Relaxed structures: TiV3

Films of TiV3 were cut with (001), (100) or (101) faces. Each has the bulk's composition, and bare surfaces. Indices refer to the conventional cell of the ordered crystal (P4/nmm). On the cubic axes of the simpler crystal in which Ti and V aren't told apart, (001) is of the type {100}, (100) is of the type {100} and (101) is of the type {410}. The in-plane lattice was held at the bulk's, and all atoms relaxed.

The (001) surface of TiV3 (P4/nmm), 12.5 Å film, relaxed in r2SCAN:
8
Lattice="3.0091 0 0 0 3.0091 0 0 0 23.5347" pbc="T T F"
Ti 1.505 0 6.565
V 0 1.505 8.093
V 1.505 0 9.537
V 0 1.505 11.025
V 1.505 0 12.51
V 0 1.505 13.998
V 1.505 0 15.442
Ti 0 1.505 16.97

The (001) surface of TiV3 (P4/nmm), 12.5 Å film, relaxed in PBEsol:
8
Lattice="2.9823 0 0 0 2.9823 0 0 0 23.5347" pbc="T T F"
Ti 1.491 0 6.601
V 0 1.491 8.118
V 1.491 0 9.548
V 0 1.491 11.031
V 1.491 0 12.504
V 0 1.491 13.987
V 1.491 0 15.417
Ti 0 1.491 16.934

The (101) surface of TiV3 (P4/nmm), 8.7 Å film, relaxed in r2SCAN:
24
Lattice="12.9489 0 0 0 3.0091 0 0 0 21.2824" pbc="T T F"
V 3.599 0 6.776
Ti 11.468 1.505 6.902
V 6.537 0 7.325
V 1.827 1.505 7.624
V 9.403 0 7.785
V 4.638 1.505 8.329
Ti 12.842 0 8.757
V 7.607 1.505 8.87
V 2.86 0 9.445
Ti 10.615 1.505 9.61
V 5.784 0 10.022
V 8.621 0 10.628
V 1.172 1.505 10.655
V 4.008 1.505 11.26
Ti 12.126 0 11.673
V 6.932 1.505 11.837
V 2.185 0 12.412
Ti 9.899 1.505 12.526
V 5.154 0 12.953
V 0.389 1.505 13.498
V 7.965 0 13.658
V 3.255 1.505 13.957
Ti 11.273 0 14.381
V 6.193 1.505 14.507

The (101) surface of TiV3 (P4/nmm), 8.7 Å film, relaxed in PBEsol:
24
Lattice="12.8123 0 0 0 2.9823 0 0 0 21.2824" pbc="T T F"
V 3.557 0 6.805
Ti 11.361 1.491 6.929
V 6.475 0 7.349
V 1.813 1.491 7.656
V 9.333 0 7.814
V 4.604 1.491 8.356
Ti 12.687 0 8.744
V 7.543 1.491 8.889
V 2.834 0 9.458
Ti 10.513 1.491 9.629
V 5.735 0 10.028
V 8.549 0 10.647
V 1.14 1.491 10.636
V 3.953 1.491 11.254
Ti 11.988 0 11.653
V 6.855 1.491 11.824
V 2.145 0 12.393
Ti 9.814 1.491 12.538
V 5.085 0 12.926
V 0.355 1.491 13.468
V 7.876 0 13.627
V 3.214 1.491 13.933
Ti 11.14 0 14.354
V 6.132 1.491 14.477
